Relaxed structures: Ir

One point defect at a time was put into pure Ir: Ir vacancy; Ir interstitial; O interstitial. The perfect cell has 27 atoms. Its lattice was held, and the atoms relaxed.

A neutral Ir interstitial in Ir (Fm-3m), 27-atom cell, relaxed in PBEsol (VASP):
{"group": "Fm-3m", "cell": {"a": 11.5}, "sites": [["Ir", "4a", 0, 0, 0], ["Ir", "4b", 0, 0, 0.5], ["Ir", "24e", 0, 0, 0.3012], ["Ir", "32f", 0.1648, 0.1648, 0.3352], ["Ir", "48h", 0, 0.1691, 0.1691]]}
